Computed properties of In2HfBr2I4 (C2/m)

This crystal was modelled from Tl2HfBr2I4 (C2/m) by replacing Tl by In.

Method
Our DFT code relaxed the cell in HSE06, with our DFT code's soft PAW datasets, plane waves to 420 eV, Gaussian smearing of 0.02 eV, and energies, forces and stresses corrected to twice the k-points along each axis by r2SCAN's change. A copy was also relaxed with r2SCAN (our DFT code) and the machine-learned potential PET-OMat-S.

Computing times, on virtual CPUs of a shared AMD EPYC server
Method | k-points | One run
HSE06 (our DFT code) | 3×3×3 | 81 s on 2 CPUs
r2SCAN (our DFT code) | 4×4×4 | 89 s on 1 CPU
LAK (VASP) | 4×4×4 | not given
TM (VASP) | 4×4×4 | not given
PET-OMat-S | n/a | 1 s on 1 CPU
One run is the wall time to compute the 9-atom cell from scratch, at fixed geometry with those k-points, plus any analysis of its bands, orbitals and charges, which differs between methods. Semilocal runs correct the energies, forces and stresses of HSE06 (our DFT code) for a coarse k-mesh, and a single run's time leaves them out.

A machine-learned potential finds that this structure, once disturbed, distorts and gains at least 16 meV per atom. Spin-orbit coupling is left out of the properties listed below, though the crystal holds I. The formation energy's elemental references include the Br2 molecule and the I2 molecule.

Properties
Property | Method and value
Band gap (eV) | HSE06 gives 2.82, r2SCAN gives 2.25
Formation energy (eV/atom) | HSE06 gives −1.037, r2SCAN gives −1.119, PET-OMat-S gives −0.999
Volume per atom (Å³) | HSE06 gives 40.47, r2SCAN gives 38.61, PET-OMat-S gives 41.98
Harmonic-mean electron mass (m_e) | r2SCAN gives 1.096

In HSE06 the gap is indirect. TM in the program VASP disagrees on the volume per atom, giving 35.50 Å³. PBEsol in our DFT code disagrees on the volume per atom, giving 35.58 Å³.

Stability
At 0 K, HSE06 finds a vibration that is very soft or unstable.

Structure
The crystal is monoclinic (C2/m). Its primitive cell in POSCAR format:
In2HfBr2I4
1.0
3.6722 -7.023 0.1119
7.9249 -0.0548 0.1119
-4.2262 2.5793 6.4861
Br I Hf In
2 4 1 2
Direct
0.2266 0.2266 0.3095
0.7734 0.7734 0.6905
0.296 0.8029 0.8079
0.704 0.1971 0.1921
0.1971 0.704 0.1921
0.8029 0.296 0.8079
0 0 0
0.2423 0.2423 0.771
0.7577 0.7577 0.229